Relaxed structures: CdGa2Se4

Biaxial strain was applied to CdGa2Se4 in the (001) plane. Positive strain is tensile. The atoms and the rest of the lattice relaxed, so that the only stress is the imposed one.

CdGa2Se4 (I-4), -1% biaxial strain in the (001) plane, relaxed in r2SCAN (VASP):
{"group": "I-4", "cell": {"a": 5.755, "c": 10.939}, "sites": [["Cd", "2a", 0, 0, 0], ["Ga", "2b", 0, 0, 0.5], ["Ga", "2c", 0, 0.5, 0.25], ["Se", "8g", 0.226, 0.2386, 0.6379]]}

CdGa2Se4 (I-4), -1% biaxial strain in the (001) plane, relaxed in PBEsol (VASP):
{"group": "I-4", "cell": {"a": 5.671, "c": 10.903}, "sites": [["Cd", "2a", 0, 0, 0], ["Ga", "2b", 0, 0, 0.5], ["Ga", "2c", 0, 0.5, 0.25], ["Se", "8g", 0.2208, 0.2463, 0.6401]]}

CdGa2Se4 (I-4), -2% biaxial strain in the (001) plane, relaxed in r2SCAN (VASP):
{"group": "I-4", "cell": {"a": 5.696, "c": 11.061}, "sites": [["Cd", "2a", 0, 0, 0], ["Ga", "2b", 0, 0, 0.5], ["Ga", "2c", 0, 0.5, 0.25], ["Se", "8g", 0.2244, 0.2405, 0.638]]}

CdGa2Se4 (I-4), -2% biaxial strain in the (001) plane, relaxed in PBEsol (VASP):
{"group": "I-4", "cell": {"a": 5.614, "c": 11.022}, "sites": [["Cd", "2a", 0, 0, 0], ["Ga", "2b", 0, 0, 0.5], ["Ga", "2c", 0, 0.5, 0.25], ["Se", "8g", 0.2191, 0.2483, 0.6402]]}

CdGa2Se4 (I-4), -3% biaxial strain in the (001) plane, relaxed in r2SCAN (VASP):
{"group": "I-4", "cell": {"a": 5.638, "c": 11.178}, "sites": [["Cd", "2a", 0, 0, 0], ["Ga", "2b", 0, 0, 0.5], ["Ga", "2c", 0, 0.5, 0.25], ["Se", "8g", 0.2228, 0.2425, 0.6381]]}

CdGa2Se4 (I-4), -3% biaxial strain in the (001) plane, relaxed in PBEsol (VASP):
{"group": "I-4", "cell": {"a": 5.557, "c": 11.137}, "sites": [["Cd", "2a", 0, 0, 0], ["Ga", "2b", 0, 0, 0.5], ["Ga", "2c", 0, 0.5, 0.25], ["Se", "8g", 0.2173, 0.2503, 0.6402]]}

CdGa2Se4 (I-4), -3% biaxial strain in the (001) plane, other dimensions held, relaxed in r2SCAN (VASP):
{"group": "I-4", "cell": {"a": 5.638, "c": 10.816}, "sites": [["Cd", "2a", 0, 0, 0], ["Ga", "2b", 0, 0, 0.5], ["Ga", "2c", 0, 0.5, 0.25], ["Se", "8g", 0.2204, 0.245, 0.6402]]}

CdGa2Se4 (I-4), -3% biaxial strain in the (001) plane, other dimensions held, relaxed in PBEsol (VASP):
{"group": "I-4", "cell": {"a": 5.557, "c": 10.781}, "sites": [["Cd", "2a", 0, 0, 0], ["Ga", "2b", 0, 0, 0.5], ["Ga", "2c", 0, 0.5, 0.25], ["Se", "8g", 0.2148, 0.2529, 0.6424]]}
